Monoclinic Cr2RhP2O10 from first principles

The starting structure is that of NiV2P2O10 (P21/c), with V replaced by Cr, and Ni replaced by Rh.

Method
VASP relaxed the atoms and the lattice in PBE+U, with PBE PAW potentials (O, P, Cr_pv, Rh_pv), a 520 eV cutoff, Gaussian smearing of 0.05 eV, U = 3.7 eV on Cr d and 4×3×3 k-points along the computed cell's own vectors. r2SCAN was run once at that geometry, with no U, from the same starting spins. Its potential for Cr has the 3p shell in the core. The spins are collinear and spin–orbit coupling is left out, so no moment has an orbital part. An atom's moment is the part within a sphere round it, so the atoms' moments needn't add up to the cell's. In a test, such moments on V to Ni lay typically 0.2 to 0.4 μB from measured ordered moments. In a test, a search of spin orders like the one below ended with antiparallel spins for three in four known antiferromagnets, and with parallel ones for seven in eight ferromagnets.

Computing times, on virtual CPUs of a shared Intel Xeon server
Method | k-points | Work | Runs | Total CPU time
PBE+U (VASP) | 4×3×3 | 1 cell of 30 atoms, relaxed | 4 | 2 h
r2SCAN (VASP) | 4×3×3 | 1 cell of 30 atoms, fixed geometry | 1 | 67 min
A total includes any relaxation, mostly from another method's geometry, and further runs for band edges, spin states, other properties or references, whose cells and meshes can differ.

The PBE+U formation energy is against the pure elements, each relaxed by the same method but with no U on Cr. It includes the fitted corrections of Wang et al. (2021) that the Materials Project uses: −0.687 eV for each O and −1.999 eV for each Cr. In a test on known compounds, such values lay typically 0.05 eV per atom from measured enthalpies, and over 0.18 in one case of ten. It doesn't show whether the crystal is stable against other compounds.

Results
Net spin moment of the 30-atom cell: PBE+U gives 10.00 μB, r2SCAN gives 10.00 μB
Formation energy: PBE+U gives −2.272 eV/atom
Volume: PBE+U gives 11.74 Å³ per atom

In PBE+U the state given has antiparallel spins that don't cancel, and a gap at the computed k-points. Its spins started with sizes of 4 μB on Cr and 1 μB on Rh. The crystal was first relaxed from a start with parallel spins, and two other patterns of signs were then tried at that geometry. The first state is the one given. The nearest other had antiparallel spins that cancel, and lay 47 meV per atom of Cr or Rh above it. An order that wasn't tried may lie lower. The relaxation kept the symmetry of the atoms and their starting spins. Any distortions of under 0.02 Å were then averaged out.

Structure
The crystal is monoclinic, P21/c (No. 14), with a = 6.481 Å, b = 7.417 Å, c = 7.326 Å, β = 91.2°. These and the sites are of the conventional cell, and the computed one has 30 atoms.

Element | Site | Position | Spin moment in PBE+U (μB) | Spin moment in r2SCAN (μB)
O | 4e | 0.2130, 0.4990, 0.2957 | 0.00 | 0.00
O | 4e | 0.2189, 0.8469, 0.1033 | −0.23 | −0.20
O | 4e | 0.0632, 0.2378, 0.1300 | −0.01 | −0.01
O | 4e | 0.4458, 0.2570, 0.1549 | 0.00 | 0.01
O | 4e | 0.2520, 0.0175, 0.4530 | 0.00 | 0.02
P | 4e | 0.2535, 0.3709, 0.1270 | 0.01 | 0.01
Cr | 4e | 0.7459, 0.2720, 0.1420 | 2.86 | 2.75
Rh | 2a | 0, 0, 0 | −0.35 | −0.27